Relaxed structures: BaZn2Al

In BaZn2Al, every Zn atom was replaced by Li, Ag or Cd. Each began in the structure of BaZn2Al, and the atoms and the lattice relaxed within its symmetry.

BaZn2Al (Cmcm), relaxed in BEEF-vdW (VASP):
{"group": "Cmcm", "cell": {"a": 4.385, "b": 12.659, "c": 7.299}, "sites": [["Al", "4c", 0, 0.2298, 0.25], ["Ba", "4c", 0, 0.0518, 0.75], ["Zn", "8f", 0, 0.3335, 0.5663]]}

BaLi2Al (Cmcm), unstable to distortion according to a learned potential, relaxed in BEEF-vdW (VASP):
{"group": "Cmcm", "cell": {"a": 4.928, "b": 12.281, "c": 7.568}, "sites": [["Al", "4c", 0, 0.2075, 0.25], ["Ba", "4c", 0, 0.0765, 0.75], ["Li", "8f", 0, 0.3301, 0.5624]]}

BaAg2Al (Cmcm), relaxed in BEEF-vdW (VASP):
{"group": "Cmcm", "cell": {"a": 4.529, "b": 12.36, "c": 7.702}, "sites": [["Ag", "8f", 0, 0.3285, 0.5611], ["Al", "4c", 0, 0.2256, 0.25], ["Ba", "4c", 0, 0.0541, 0.75]]}

BaCd2Al (Cmcm), relaxed in BEEF-vdW (VASP):
{"group": "Cmcm", "cell": {"a": 4.973, "b": 11.979, "c": 7.744}, "sites": [["Al", "4c", 0, 0.2146, 0.25], ["Ba", "4c", 0, 0.0758, 0.75], ["Cd", "8f", 0, 0.3634, 0.556]]}

BaCd2Al (Cmcm), held on the lattice of BaZn2Al, relaxed in PBEsol (VASP):
{"group": "Cmcm", "cell": {"a": 4.254, "b": 12.438, "c": 7.15}, "sites": [["Al", "4c", 0, 0.2293, 0.25], ["Ba", "4c", 0, 0.0484, 0.75], ["Cd", "8f", 0, 0.348, 0.5558]]}

BaCd2Al (Cmcm), held on the lattice of BaZn2Al, relaxed in BEEF-vdW (VASP):
{"group": "Cmcm", "cell": {"a": 4.386, "b": 12.661, "c": 7.298}, "sites": [["Al", "4c", 0, 0.2261, 0.25], ["Ba", "4c", 0, 0.0515, 0.75], ["Cd", "8f", 0, 0.3502, 0.5544]]}
